Relaxed structures: Sc12ZnIn3

In Sc12ZnIn3, one In atom in 6 (site 2 of 2) was replaced by Mg, Sn or Pb. All runs used one cell of 32 atoms, in which the atoms and the lattice relaxed.

Sc12ZnIn3 (P4/mmm), relaxed in r2SCAN:
{"group": "P4/mmm", "cell": {"a": 4.497, "c": 17.934}, "sites": [["In", "1d", 0.5, 0.5, 0.5], ["In", "2h", 0.5, 0.5, 0.2457], ["Sc", "1a", 0, 0, 0], ["Sc", "1b", 0, 0, 0.5], ["Sc", "2g", 0, 0, 0.2456], ["Sc", "4i", 0, 0.5, 0.118], ["Sc", "4i", 0, 0.5, 0.3733], ["Zn", "1c", 0.5, 0.5, 0]]}

Sc12ZnIn3 (P4/mmm), relaxed in PBEsol:
{"group": "P4/mmm", "cell": {"a": 4.435, "c": 17.683}, "sites": [["In", "1d", 0.5, 0.5, 0.5], ["In", "2h", 0.5, 0.5, 0.246], ["Sc", "1a", 0, 0, 0], ["Sc", "1b", 0, 0, 0.5], ["Sc", "2g", 0, 0, 0.246], ["Sc", "4i", 0, 0.5, 0.1186], ["Sc", "4i", 0, 0.5, 0.3734], ["Zn", "1c", 0.5, 0.5, 0]]}

Sc12ZnIn3 (P4/mmm), relaxed in r2SCAN+rVV10:
{"group": "P4/mmm", "cell": {"a": 4.481, "c": 17.867}, "sites": [["In", "1d", 0.5, 0.5, 0.5], ["In", "2h", 0.5, 0.5, 0.2457], ["Sc", "1a", 0, 0, 0], ["Sc", "1b", 0, 0, 0.5], ["Sc", "2g", 0, 0, 0.2457], ["Sc", "4i", 0, 0.5, 0.1181], ["Sc", "4i", 0, 0.5, 0.3733], ["Zn", "1c", 0.5, 0.5, 0]]}

Mg substituting for In (site 2 of 2) in Sc12ZnIn3 (P4/mmm), 1 in 6, relaxed in r2SCAN:
{"group": "I4mm", "cell": {"a": 6.37, "c": 35.942}, "sites": [["In", "2a", 0, 0, 0.1229], ["In", "2a", 0, 0, 0.2498], ["In", "2a", 0, 0, 0.6229], ["In", "2a", 0, 0, 0.7497], ["In", "2a", 0, 0, 0.877], ["Mg", "2a", 0, 0, 0.3771], ["Sc", "4b", 0, 0.5, 0.0006], ["Sc", "4b", 0, 0.5, 0.1229], ["Sc", "4b", 0, 0.5, 0.2494], ["Sc", "4b", 0, 0.5, 0.3771], ["Sc", "8c", 0.2498, 0.2498, 0.3127], ["Sc", "8c", 0.2499, 0.2499, 0.5593], ["Sc", "8c", 0.25, 0.25, 0.9415], ["Sc", "8c", 0.25, 0.25, 0.6864], ["Zn", "2a", 0, 0, 0.0004], ["Zn", "2a", 0, 0, 0.5002]]}

Mg substituting for In (site 2 of 2) in Sc12ZnIn3 (P4/mmm), 1 in 6, relaxed in PBEsol:
{"group": "I4mm", "cell": {"a": 6.283, "c": 35.444}, "sites": [["In", "2a", 0, 0, 0.123], ["In", "2a", 0, 0, 0.2498], ["In", "2a", 0, 0, 0.623], ["In", "2a", 0, 0, 0.7496], ["In", "2a", 0, 0, 0.8768], ["Mg", "2a", 0, 0, 0.3769], ["Sc", "4b", 0, 0.5, 0.0005], ["Sc", "4b", 0, 0.5, 0.1231], ["Sc", "4b", 0, 0.5, 0.2494], ["Sc", "4b", 0, 0.5, 0.377], ["Sc", "8c", 0.2495, 0.2495, 0.9414], ["Sc", "8c", 0.2497, 0.2497, 0.8126], ["Sc", "8c", 0.2499, 0.2499, 0.5595], ["Sc", "8c", 0.2499, 0.2499, 0.6865], ["Zn", "2a", 0, 0, 0.0004], ["Zn", "2a", 0, 0, 0.5003]]}

Mg substituting for In (site 2 of 2) in Sc12ZnIn3 (P4/mmm), 1 in 6, relaxed in r2SCAN+rVV10:
{"group": "I4mm", "cell": {"a": 6.348, "c": 35.811}, "sites": [["In", "2a", 0, 0, 0.1229], ["In", "2a", 0, 0, 0.2497], ["In", "2a", 0, 0, 0.6229], ["In", "2a", 0, 0, 0.7496], ["In", "2a", 0, 0, 0.877], ["Mg", "2a", 0, 0, 0.3771], ["Sc", "4b", 0, 0.5, 0.0006], ["Sc", "4b", 0, 0.5, 0.1229], ["Sc", "4b", 0, 0.5, 0.2494], ["Sc", "4b", 0, 0.5, 0.3771], ["Sc", "8c", 0.2499, 0.2499, 0.3127], ["Sc", "8c", 0.2499, 0.2499, 0.5593], ["Sc", "8c", 0.2499, 0.2499, 0.9415], ["Sc", "8c", 0.25, 0.25, 0.6864], ["Zn", "2a", 0, 0, 0.0004], ["Zn", "2a", 0, 0, 0.5002]]}

Sn substituting for In (site 2 of 2) in Sc12ZnIn3 (P4/mmm), 1 in 6, relaxed in r2SCAN:
{"group": "I4mm", "cell": {"a": 6.356, "c": 35.849}, "sites": [["In", "2a", 0, 0, 0.1229], ["In", "2a", 0, 0, 0.25], ["In", "2a", 0, 0, 0.6228], ["In", "2a", 0, 0, 0.75], ["In", "2a", 0, 0, 0.8772], ["Sc", "4b", 0, 0.5, 0.1228], ["Sc", "4b", 0, 0.5, 0.2502], ["Sc", "4b", 0, 0.5, 0.3772], ["Sc", "4b", 0, 0.5, 0.4998], ["Sc", "8c", 0.2495, 0.2495, 0.3137], ["Sc", "8c", 0.2496, 0.2496, 0.4407], ["Sc", "8c", 0.25, 0.25, 0.1867], ["Sc", "8c", 0.25, 0.25, 0.5589], ["Sn", "2a", 0, 0, 0.3772], ["Zn", "2a", 0, 0, 0], ["Zn", "2a", 0, 0, 0.5]]}

Sn substituting for In (site 2 of 2) in Sc12ZnIn3 (P4/mmm), 1 in 6, relaxed in PBEsol:
{"group": "I4mm", "cell": {"a": 6.268, "c": 35.35}, "sites": [["In", "2a", 0, 0, 0.123], ["In", "2a", 0, 0, 0.2499], ["In", "2a", 0, 0, 0.623], ["In", "2a", 0, 0, 0.7501], ["In", "2a", 0, 0, 0.877], ["Sc", "4b", 0, 0.5, 0.123], ["Sc", "4b", 0, 0.5, 0.2502], ["Sc", "4b", 0, 0.5, 0.3769], ["Sc", "4b", 0, 0.5, 0.4998], ["Sc", "8c", 0.2494, 0.2494, 0.3136], ["Sc", "8c", 0.2494, 0.2494, 0.4404], ["Sc", "8c", 0.2499, 0.2499, 0.5592], ["Sc", "8c", 0.2499, 0.2499, 0.1868], ["Sn", "2a", 0, 0, 0.377], ["Zn", "2a", 0, 0, 0.5], ["Zn", "2a", 0, 0, 0]]}

Sn substituting for In (site 2 of 2) in Sc12ZnIn3 (P4/mmm), 1 in 6, relaxed in r2SCAN+rVV10:
{"group": "I4mm", "cell": {"a": 6.333, "c": 35.714}, "sites": [["In", "2a", 0, 0, 0.1229], ["In", "2a", 0, 0, 0.25], ["In", "2a", 0, 0, 0.6228], ["In", "2a", 0, 0, 0.75], ["In", "2a", 0, 0, 0.8772], ["Sc", "4b", 0, 0.5, 0.1228], ["Sc", "4b", 0, 0.5, 0.2502], ["Sc", "4b", 0, 0.5, 0.3772], ["Sc", "4b", 0, 0.5, 0.4998], ["Sc", "8c", 0.2496, 0.2496, 0.3136], ["Sc", "8c", 0.2496, 0.2496, 0.4407], ["Sc", "8c", 0.25, 0.25, 0.1867], ["Sc", "8c", 0.25, 0.25, 0.5589], ["Sn", "2a", 0, 0, 0.3772], ["Zn", "2a", 0, 0, 0], ["Zn", "2a", 0, 0, 0.5]]}

Pb substituting for In (site 2 of 2) in Sc12ZnIn3 (P4/mmm), 1 in 6, relaxed in r2SCAN:
{"group": "I4mm", "cell": {"a": 6.366, "c": 35.879}, "sites": [["In", "2a", 0, 0, 0.1229], ["In", "2a", 0, 0, 0.2498], ["In", "2a", 0, 0, 0.6228], ["In", "2a", 0, 0, 0.7497], ["In", "2a", 0, 0, 0.8772], ["Pb", "2a", 0, 0, 0.3772], ["Sc", "4b", 0, 0.5, 0.0001], ["Sc", "4b", 0, 0.5, 0.1228], ["Sc", "4b", 0, 0.5, 0.2499], ["Sc", "4b", 0, 0.5, 0.3772], ["Sc", "8c", 0.2481, 0.2481, 0.813], ["Sc", "8c", 0.2483, 0.2483, 0.9414], ["Sc", "8c", 0.2498, 0.2498, 0.6866], ["Sc", "8c", 0.2499, 0.2499, 0.059], ["Zn", "2a", 0, 0, 0.0002], ["Zn", "2a", 0, 0, 0.5002]]}

Pb substituting for In (site 2 of 2) in Sc12ZnIn3 (P4/mmm), 1 in 6, relaxed in PBEsol:
{"group": "I4mm", "cell": {"a": 6.278, "c": 35.392}, "sites": [["In", "2a", 0, 0, 0.1231], ["In", "2a", 0, 0, 0.2498], ["In", "2a", 0, 0, 0.623], ["In", "2a", 0, 0, 0.7496], ["In", "2a", 0, 0, 0.8771], ["Pb", "2a", 0, 0, 0.3771], ["Sc", "4b", 0, 0.5, 0.0002], ["Sc", "4b", 0, 0.5, 0.123], ["Sc", "4b", 0, 0.5, 0.2499], ["Sc", "4b", 0, 0.5, 0.3769], ["Sc", "8c", 0.2483, 0.2483, 0.8128], ["Sc", "8c", 0.2484, 0.2484, 0.9412], ["Sc", "8c", 0.2499, 0.2499, 0.0593], ["Sc", "8c", 0.25, 0.25, 0.6867], ["Zn", "2a", 0, 0, 0.0003], ["Zn", "2a", 0, 0, 0.5002]]}

Pb substituting for In (site 2 of 2) in Sc12ZnIn3 (P4/mmm), 1 in 6, relaxed in r2SCAN+rVV10:
{"group": "I4mm", "cell": {"a": 6.343, "c": 35.743}, "sites": [["In", "2a", 0, 0, 0.1229], ["In", "2a", 0, 0, 0.2498], ["In", "2a", 0, 0, 0.6228], ["In", "2a", 0, 0, 0.7497], ["In", "2a", 0, 0, 0.8772], ["Pb", "2a", 0, 0, 0.3772], ["Sc", "4b", 0, 0.5, 0.0001], ["Sc", "4b", 0, 0.5, 0.1228], ["Sc", "4b", 0, 0.5, 0.2499], ["Sc", "4b", 0, 0.5, 0.3772], ["Sc", "8c", 0.2482, 0.2482, 0.813], ["Sc", "8c", 0.2484, 0.2484, 0.9414], ["Sc", "8c", 0.2499, 0.2499, 0.6866], ["Sc", "8c", 0.2499, 0.2499, 0.059], ["Zn", "2a", 0, 0, 0.0002], ["Zn", "2a", 0, 0, 0.5002]]}
